Relaxed structures: Ga2Al3As4Sb

Films of Ga2Al3As4Sb with (11-20) faces were cut to different thicknesses. Each has the bulk's composition, and bare surfaces. Indices refer to the conventional cell of the ordered crystal (R3m). The in-plane lattice was held at the bulk's, and all atoms relaxed.

Ga2Al3As4Sb (R3m), relaxed in PBEsol (VASP):
{"group": "R3m", "cell": {"a": 4.078, "c": 49.898}, "sites": [["Al", "3a", 0, 0, 0.0016], ["Al", "3a", 0, 0, 0.4001], ["Al", "3a", 0, 0, 0.7986], ["As", "3a", 0, 0, 0.1476], ["As", "3a", 0, 0, 0.3507], ["As", "3a", 0, 0, 0.7492], ["As", "3a", 0, 0, 0.9523], ["Ga", "3a", 0, 0, 0.1967], ["Ga", "3a", 0, 0, 0.603], ["Sb", "3a", 0, 0, 0.5502]]}

The (11-20) surface of Ga2Al3As4Sb (R3m), 4.1 Å film, relaxed in PBEsol (VASP):
20
Lattice="16.7985 0.0002 0 -0.9903 6.9944 0 0 0 15.0393" pbc="T T F"
Sb 4.792 6.805 6.028
As 15.626 1.207 6.303
As 8.788 2.668 6.298
As 1.758 3.964 6.316
As 11.711 5.436 6.313
Ga 6.655 1.976 7.246
Ga 2.532 6.105 7.206
Al 13.508 0.527 7.291
Al -0.371 3.289 7.296
Al 9.595 4.744 7.304
Al 10.091 1.247 7.735
Al 13.013 4.024 7.748
Al -0.866 6.787 7.743
Ga 3.027 2.607 7.834
Ga 6.16 5.473 7.793
As 2.253 0.467 8.723
As 12.206 1.939 8.727
As 15.13 4.704 8.736
As 8.293 6.165 8.742
Sb 5.287 3.308 9.012

The (11-20) surface of Ga2Al3As4Sb (R3m), 6.1 Å film, relaxed in PBEsol (VASP):
30
Lattice="16.7985 0.0002 0 -0.9903 6.9944 0 0 0 17.0786" pbc="T T F"
Sb 4.969 6.573 6.07
As 15.81 1.014 6.313
As 9.024 2.472 6.311
As 1.879 3.811 6.294
As 11.892 5.25 6.322
Ga 6.694 1.986 6.797
Al -0.409 3.297 6.943
Ga 2.49 6.104 6.881
Al 13.517 0.523 6.954
Al 9.6 4.753 6.963
Al 16.574 0.166 8.539
As 2.252 0.473 8.539
Al 9.772 1.626 8.539
As 12.245 1.917 8.539
Ga 2.599 2.963 8.539
Sb 5.252 3.321 8.539
Al 12.668 4.388 8.539
As 15.14 4.691 8.539
Ga 5.822 5.905 8.539
As 8.312 6.154 8.539
Al 13.517 0.523 10.124
Al -0.409 3.297 10.136
Al 9.6 4.753 10.116
Ga 2.49 6.104 10.197
Ga 6.694 1.986 10.282
As 15.81 1.014 10.765
As 9.024 2.472 10.768
As 1.879 3.811 10.785
As 11.892 5.25 10.757
Sb 4.969 6.573 11.008

The (11-20) surface of Ga2Al3As4Sb (R3m), 8.2 Å film, relaxed in PBEsol (VASP):
40
Lattice="16.7985 0.0002 0 -0.9903 6.9944 0 0 0 19.1179" pbc="T T F"
Sb 4.941 6.59 5.923
As 15.775 1.037 6.309
As 9.032 2.47 6.296
As 1.893 3.8 6.32
As 11.915 5.251 6.324
Ga 6.733 1.902 6.863
Ga 2.556 6.062 6.974
Al 13.542 0.48 7.104
Al -0.351 3.248 7.096
Al 9.673 4.696 7.09
Ga 5.917 5.791 8.274
Al 16.641 0.097 8.411
Al 9.797 1.547 8.447
Al 12.743 4.316 8.443
Ga 2.727 2.866 8.451
As 2.295 0.417 8.582
As 12.253 1.879 8.624
Sb 5.344 3.252 8.606
As 15.193 4.651 8.634
As 8.357 6.097 8.585
As 15.688 1.154 10.484
As 8.852 2.6 10.533
As 1.8 3.914 10.536
As 11.758 5.376 10.494
Sb 4.849 6.75 10.512
Al 13.239 0.819 10.675
Al 16.146 3.594 10.707
Al 9.302 5.044 10.67
Ga 2.232 6.364 10.667
Ga 6.412 2.294 10.844
Al 10.168 1.198 12.028
Al 13.047 3.978 12.014
Al -0.846 6.746 12.022
Ga 3.051 2.565 12.144
Ga 6.238 5.4 12.255
As 2.389 0.303 12.798
As 12.41 1.754 12.794
As 15.279 4.534 12.809
As 8.537 5.967 12.822
Sb 5.436 3.092 13.195
